Crystal record: Ag5Cu3 (R-3m)

Ag5Cu3 was derived from Pt5Cu3 (R-3m) by replacing Pt by Ag.

We optimised the atoms and lattice with plane-wave r2SCAN in VASP, keeping the symmetry. For comparison we relaxed it with PBEsol (GPAW), the machine-learned potential PET-OMat-S and BEEF-vdW (VASP).

Computing times, on virtual CPUs of a shared Intel Xeon server
Method | k-points | One run
r2SCAN (VASP) | 9×9×9 | not given
r2SCAN (GPAW) | 9×9×9 | 4.6 min on 8 CPUs
PBEsol (GPAW) | 9×9×9 | 2.7 min on 4 CPUs
BEEF-vdW (VASP) | 9×9×9 | not given
PET-OMat-S | n/a | under 1 s on 1 CPU
One run is the wall time to compute the 8-atom cell from scratch, at fixed geometry with those k-points, plus any analysis of its bands, orbitals and charges, which differs between methods.

BEEF-vdW is a GGA with nonlocal correlation for dispersion forces, fitted with surface chemistry in mind. The density of states is a broadened average over interpolated bands, and can be 20% or more from the value at the Fermi level itself.

Trigonal, R-3m (No. 166, hexagonal axes), with a = 5.597 Å, c = 13.530 Å
Cu 9e (0, 1/2, 0)
Ag 3a (0, 0, 0), 3b (0, 0, 1/2), 9d (0, 1/2, 1/2)

At 0 K, PET-OMat-S finds no imaginary vibration in a supercell of 64 atoms. In r2SCAN it is unstable against its elements.

Property | Method and value
Formation energy (eV/atom) | r2SCAN gives 0.121, PBEsol gives 0.100, PET-OMat-S gives 0.111, BEEF-vdW gives 0.103
Volume per atom (Å³) | r2SCAN gives 15.29, PBEsol gives 14.89, PET-OMat-S gives 15.72, BEEF-vdW gives 16.41
Bulk modulus (GPa) | PET-OMat-S gives 105
Density of states within 0.4 eV of E_F (states/eV per atom) | r2SCAN gives 0.29, PBEsol gives 0.30, BEEF-vdW gives 0.31

It has no band gap in r2SCAN, and the states at the Fermi level are mainly Cu d, Ag d and Ag p.